Computed properties of Y3Pd2Zn (P4/mmm)

The starting structure is a calculated one from the Alexandria database (agm002325155).

How was it computed?
The DFT code relaxed the cell in r2SCAN, with the DFT code's soft PAW datasets, plane waves to 500 eV, Gaussian smearing of 0.1 eV. A copy was also relaxed with the hybrid HSE06.

Computing times, on virtual CPUs of a shared Intel Xeon server
Method | k-points | One run
r2SCAN | 12×12×4 | 1.7 min on 1 CPU
r2SCAN+SOC | 12×12×4 | 2.3 min on 2 CPUs
HSE06 | 10×10×3 | 69 s on 6 CPUs
PBEsol+DMFT (w2dynamics) | 10×10×4 | not given
One run is the wall time to compute the 6-atom cell from scratch, at fixed geometry with those k-points, plus any analysis of its bands, orbitals and charges, which differs between methods. DMFT's k-points and times are for primitive cells, which can have fewer atoms, and one run covers its bands and all the iterations of its loop.

The plasma energy is the unscreened one, from the bands' slopes on the Fermi surface, which was sampled on a fine grid of its own, and not on the k-mesh. It is not the plasmon's energy, which is shifted by transitions between bands. Among metals that have been measured, Drude fits to optical data mostly come within 10% of such values for simple and noble metals. They are up to about 40% lower for transition metals and their compounds, and lower still for strongly correlated ones. The mean over directions is a root mean square, and can be far from the value in any one direction: here the values in the basal plane and along c differ by a factor of up to 1.6. The resistivity is only the part that phonons cause in a perfect, ordered crystal, by the Boltzmann equation with harmonic phonons and no thermal expansion. In tests, half of 74 compounds measured 1.1 to 2 times r2SCAN's value, or 1.2 to 2.1 times PBEsol's, in part from their defects. A quarter measured more, carbides often several times as much, and a few about a third less than was computed. The mean over directions is the inverse of the mean conductivity, and is near a polycrystal's value. HSE06 tends to make a metal's bands too wide and its moments too large, so a GGA is often nearer to measurement.

Where are the atoms?
The crystal is tetragonal (P4/mmm). Its primitive cell in extended XYZ format, in Å:
6
Lattice="3.5415 0 0 0 3.5415 0 0 0 10.4098" pbc="T T T"
Zn 1.771 1.771 5.205
Y 0 0 0
Y 0 0 3.424
Y 0 0 6.986
Pd 1.771 1.771 1.724
Pd 1.771 1.771 8.686

What does the calculation predict?
Formation energy (eV/atom): r2SCAN gives −0.744, HSE06 gives −0.818
Volume per atom (Å³): r2SCAN gives 21.76, HSE06 gives 22.04
Resistivity from phonons at 300 K (mean over directions), in μΩ cm: r2SCAN gives 23.5
Drude plasma energy (mean over directions), in eV: r2SCAN gives 4.59

It has no band gap in r2SCAN. It has none in HSE06 either. Dynamical mean-field theory (PBEsol+DMFT in w2dynamics; U = 5.1 eV and J = 0.7 eV on Pd d) describes the paramagnet at 600 K. Such results depend on U and J. The paramagnet is a Fermi liquid. It has a mass enhancement of 1.0 and no large unscreened d moment.

What is known of its stability?
At 0 K, r2SCAN finds no imaginary vibration in a supercell of 192 atoms.